Crystal record: CrMnO3F2 (Cmcm)

The starting structure is that of CuWO3F2 (P21/m), with W replaced by Cr, and Cu replaced by Mn.

Method
VASP relaxed the atoms and the lattice in PBE+U, with PBE PAW potentials (O, F, Cr_pv, Mn_pv), a 520 eV cutoff, Gaussian smearing of 0.05 eV, U = 3.7 eV on Cr d, U = 3.9 eV on Mn d and 7×2×7 k-points along the computed cell's own vectors. r2SCAN was run once at that geometry, with no U, from the same starting spins. Its potential for Cr has the 3p shell in the core. The spins are collinear and spin–orbit coupling is left out, so no moment has an orbital part. An atom's moment is the part within a sphere round it, so the atoms' moments needn't add up to the cell's. In a test, such moments on V to Ni lay typically 0.2 to 0.4 μB from measured ordered moments. In a test, a search of spin orders like the one below ended with antiparallel spins for three in four known antiferromagnets, and with parallel ones for seven in eight ferromagnets.

Computing times, on virtual CPUs of a shared Intel Xeon server
Method | k-points | Work | Runs | Total CPU time
PBE+U (VASP) | 7×2×7 | 1 cell of 14 atoms, relaxed | 9 | 12 h
r2SCAN (VASP) | 7×2×7 | 1 cell of 14 atoms, fixed geometry | 1 | 83 min
A total includes any relaxation, mostly from another method's geometry, and further runs for band edges, spin states, other properties or references, whose cells and meshes can differ.

The atoms moved far, or the cell changed much in shape, as it relaxed. So its bonds may not be those of the starting structure. The PBE+U formation energy is against the pure elements, each relaxed by the same method but with no U on Cr or Mn. It includes the fitted corrections of Wang et al. (2021) that the Materials Project uses: −0.687 eV for each O, −0.462 eV for each F, −1.999 eV for each Cr and −1.668 eV for each Mn. In a test on known compounds, such values lay typically 0.05 eV per atom from measured enthalpies, and over 0.18 in one case of ten. It doesn't show whether the crystal is stable against other compounds.

Structure
The crystal is orthorhombic, Cmcm (No. 63), with a = 3.325 Å, b = 10.688 Å, c = 10.466 Å. These and the sites are of the conventional cell, and the computed one has 14 atoms.

Element | Site | Position | Spin moment in PBE+U (μB) | Spin moment in r2SCAN (μB)
O | 8f | 0, 0.3375, 0.1283 | −0.06 | −0.04
O | 4c | 0, 0.6846, 1/4 | −0.03 | −0.03
F | 8f | 0, 0.0768, 0.0981 | 0.03 | 0.04
Cr | 4c | 0, 0.2446, 1/4 | 0.29 | 0.40
Mn | 4b | 0, 1/2, 0 | 4.60 | 4.44

Results
Property | Method and value
Net spin moment of the 14-atom cell | PBE+U gives 10.00 μB, r2SCAN gives 10.00 μB
Formation energy | PBE+U gives −2.074 eV/atom
Volume | PBE+U gives 13.28 Å³ per atom

In PBE+U the state given has parallel spins, and a gap at the computed k-points. Its spins started with sizes of 4 μB on Cr and 5 μB on Mn. The crystal was first relaxed from a start with parallel spins, and two other patterns of signs were then tried at that geometry. The first state is the one given. The nearest other had antiparallel spins that cancel, and lay within 1 meV per atom of Mn of it, above or below. So small a difference leaves the true order open. The relaxation kept the symmetry of the atoms and their starting spins. Any distortions of under 0.02 Å were then averaged out. The crystal started in the space group P21/m and ended in Cmcm.